CaCuBi (Pnma)

This crystal was modelled from CaCuBi (P63/mmc) by relaxing it anew from a structure of space group Pnma.

How was it computed?
Structure relaxed by PBEsol in our DFT code. Relaxed separately: the machine-learned potential PET-OMat-S.

Computing times, on virtual CPUs of a shared AMD EPYC server
Method | k-points | One run
PBEsol (our DFT code) | 4×6×4 | 82 s on 1 CPU
LMBJ (VASP) | 4×6×4 | not given
r2SCAN (VASP) | 4×6×4 | not given
HSE06 (VASP) | 4×8×4 | not given
PET-OMat-S | n/a | under 1 s on 1 CPU
One run is the wall time to compute the 12-atom cell from scratch, at fixed geometry with those k-points, plus any analysis of its bands, orbitals and charges, which differs between methods. HSE06 (VASP) takes its exact exchange from every second k-point along each axis.

Where are the atoms?
The crystal is orthorhombic (Pnma). Its primitive cell in extended XYZ format, in Å:
12
Lattice="7.5971 0 0 0 4.621 0 0 0 7.8725" pbc="T T T"
Ca 3.83 1.155 5.6
Ca 3.767 3.466 2.273
Ca 7.565 3.466 1.664
Ca 0.032 1.155 6.209
Cu 6.28 1.155 3.301
Cu 1.318 3.466 4.572
Cu 5.116 3.466 7.237
Cu 2.481 1.155 0.636
Bi 5.43 1.155 0.727
Bi 2.167 3.466 7.145
Bi 5.966 3.466 4.664
Bi 1.631 1.155 3.209

What is known of its stability?
At 0 K, PBEsol finds no imaginary vibration at the zone centre. r2SCAN in the program VASP relaxes the crystal into a higher symmetry, or very nearly so. In PBEsol another structure, of space group P63mc, lies 10 meV/atom lower.

What does the calculation predict?
Property | PBEsol | PET-OMat-S
Formation energy (eV/atom) | −0.491 | −0.449
Volume per atom (Å³) | 23.03 | 24.34
Bulk modulus (GPa) | 55 | 48
Shear modulus (GPa) | 31 | 23
Debye temperature from elasticity (K) | 236 | 205
Highest TO phonon at Γ (cm⁻¹) | 209 | 201

It has no band gap in PBEsol. It has none in HSE06 either. The hybrid TPSSh in the program VASP has no result, as it ends with partly filled bands, in which exact exchange at long range can trap a run.

What has been measured?
A sample of this composition has been made, with a cell that fits P63/mmc (Eisenmann et al., 1974).